Relaxed structures: Rh

In pure Rh, every Rh atom was replaced by Ir, Pt or Au. Each began in the structure of Rh, and the atoms and the lattice relaxed within its symmetry.

Au (Fm-3m), relaxed in SCAN (VASP):
{"group": "Fm-3m", "cell": {"a": 4.087}, "sites": [["Au", "4a", 0, 0, 0]]}
